Relaxed structures: AuIn

In AuIn, every Au atom was replaced by Cu or Ag. Each began in the structure of AuIn, and the atoms and the lattice relaxed within its symmetry.

AuIn (P-1), relaxed in PBEsol (our DFT code):
{"group": "P-1", "cell": {"a": 3.745, "b": 4.905, "c": 5.36, "alpha": 89.59, "beta": 69.73, "gamma": 67.59}, "sites": [["Au", "2i", 0.4241, 0.7732, 0.3773], ["In", "2i", 0.2465, 0.3178, 0.1868]]}

AuIn (P-1), relaxed in PBEsol+D3(BJ) (VASP):
{"group": "P-1", "cell": {"a": 3.503, "b": 4.885, "c": 5.337, "alpha": 89.74, "beta": 70.91, "gamma": 69.06}, "sites": [["Au", "2i", 0.4288, 0.7697, 0.3725], ["In", "2i", 0.2547, 0.3072, 0.1816]]}

AuIn (P-1), relaxed in r2SCAN (our DFT code):
{"group": "P-1", "cell": {"a": 3.81, "b": 4.929, "c": 5.401, "alpha": 89.37, "beta": 69.5, "gamma": 67.33}, "sites": [["Au", "2i", 0.428, 0.7704, 0.3724], ["In", "2i", 0.2449, 0.3175, 0.1897]]}

CuIn (C2/m), relaxed in PBEsol (our DFT code):
{"group": "C2/m", "cell": {"a": 8.633, "b": 3.336, "c": 6.093, "beta": 127.65}, "sites": [["Cu", "4i", 0.1889, 0, 0.6014], ["In", "4i", 0.063, 0.5, 0.8212]]}

CuIn (started in C2/m), relaxed in PBEsol+D3(BJ) (VASP):
{"group": "P-1", "cell": {"a": 3.226, "b": 4.577, "c": 5.082, "alpha": 77.48, "beta": 71.59, "gamma": 69.48}, "sites": [["Cu", "2i", 0.1894, 0.224, 0.3964], ["In", "2i", 0.4372, 0.3018, 0.824]]}

CuIn (started in C2/m), relaxed in r2SCAN (our DFT code):
{"group": "P-1", "cell": {"a": 3.382, "b": 4.653, "c": 5.161, "alpha": 77.03, "beta": 70.88, "gamma": 68.72}, "sites": [["Cu", "2i", 0.1881, 0.224, 0.399], ["In", "2i", 0.4375, 0.3055, 0.8203]]}

AgIn (P-1), relaxed in PBEsol (our DFT code):
{"group": "P-1", "cell": {"a": 3.379, "b": 4.983, "c": 5.461, "alpha": 79.34, "beta": 72.19, "gamma": 70.34}, "sites": [["Ag", "2i", 0.1917, 0.2306, 0.3859], ["In", "2i", 0.4359, 0.2964, 0.8324]]}

AgIn (P-1), relaxed in PBEsol+D3(BJ) (VASP) (doubtful: it relaxed to a cell whose proportions differ from the given one's by over 8%):
{"group": "P-1", "cell": {"a": 3.095, "b": 5.032, "c": 5.434, "alpha": 81.09, "beta": 73.47, "gamma": 72.43}, "sites": [["Ag", "2i", 0.1913, 0.2339, 0.3831], ["In", "2i", 0.4355, 0.2848, 0.8404]]}

AgIn (P-1), relaxed in r2SCAN (our DFT code):
{"group": "P-1", "cell": {"a": 3.468, "b": 5.005, "c": 5.514, "alpha": 79.2, "beta": 71.83, "gamma": 69.83}, "sites": [["Ag", "2i", 0.1913, 0.2301, 0.3878], ["In", "2i", 0.4336, 0.2984, 0.8333]]}

CuIn (P-1), held on the lattice of AuIn, relaxed in PBEsol (our DFT code):
{"group": "P-1", "cell": {"a": 3.745, "b": 4.906, "c": 5.359, "alpha": 75.1, "beta": 69.75, "gamma": 67.56}, "sites": [["Cu", "2i", 0.1832, 0.2284, 0.404], ["In", "2i", 0.4423, 0.3093, 0.8078]]}

CuIn (P-1), held on the lattice of AuIn, relaxed in PBEsol+D3(BJ) (VASP):
{"group": "P-1", "cell": {"a": 3.502, "b": 4.885, "c": 5.338, "alpha": 89.74, "beta": 70.9, "gamma": 69.09}, "sites": [["Cu", "2i", 0.4108, 0.7788, 0.3988], ["In", "2i", 0.2522, 0.3066, 0.1871]]}

CuIn (P-1), held on the lattice of AuIn, relaxed in r2SCAN (our DFT code):
{"group": "P-1", "cell": {"a": 3.811, "b": 4.928, "c": 5.402, "alpha": 89.38, "beta": 69.48, "gamma": 67.35}, "sites": [["Cu", "2i", 0.4213, 0.7605, 0.3993], ["In", "2i", 0.2503, 0.3046, 0.1942]]}
